GaAl6BP8 (P-42m)

GaAl6BP8 was derived from GaAl6BN8 (P-42m; itself made from GaAl3N4 by substitution) by replacing N by P.

How was it computed?
We optimised the atoms and lattice with plane-wave PBE in VASP, keeping the symmetry. We then ran the hybrid PBE0@PBE (GPAW) on the result. For comparison we relaxed it with the machine-learned potential PET-OMAD-S.

Computing times, on virtual CPUs of a shared server
Method | k-points | One run
PBE (VASP) | 5×5×2 | not given
mBJ (VASP) | 5×5×2 | not given
PBE0@PBE (GPAW) | 3×3×1 | 71 s on 4 CPUs
PET-OMAD-S | n/a | under 1 s on 1 CPU
One run is the wall time to compute the 16-atom cell from scratch, at fixed geometry with those k-points, plus any analysis of its bands, orbitals and charges, which differs between methods.

The formation energy's elemental references include orthorhombic P.

Where are the atoms?
data_GaAl6BP8
_symmetry_space_group_name_H-M 'P-42m'
_symmetry_Int_Tables_number 111
_cell_length_a 5.389
_cell_length_b 5.389
_cell_length_c 10.777
_cell_angle_alpha 90
_cell_angle_beta 90
_cell_angle_gamma 90
loop_
_atom_site_label
_atom_site_fract_x
_atom_site_fract_y
_atom_site_fract_z
B1 0 0 0
P1 0.2225 0.2225 0.1087
P2 0.2542 0.2542 0.6307
Al1 0 0.5 0.2392
Al2 0.5 0.5 0.5
Al3 0.5 0.5 0
Ga1 0 0 0.5

What does the calculation predict?
Band gap (eV): PBE gives 1.29, PBE0@PBE gives 2.67
Formation energy (eV/atom): PBE gives −0.501, PET-OMAD-S gives −0.459
Volume per atom (Å³): PBE gives 19.56, PET-OMAD-S gives 19.14
Bulk modulus (GPa): PET-OMAD-S gives 89
Harmonic-mean electron mass (m_e): PBE gives 0.230
Harmonic-mean hole mass (m_e): PBE gives 0.33

In PBE the gap is indirect; the valence edge is mainly P p.

What is known of its stability?
At 0 K, PET-OMAD-S finds no imaginary vibration in a supercell of 64 atoms.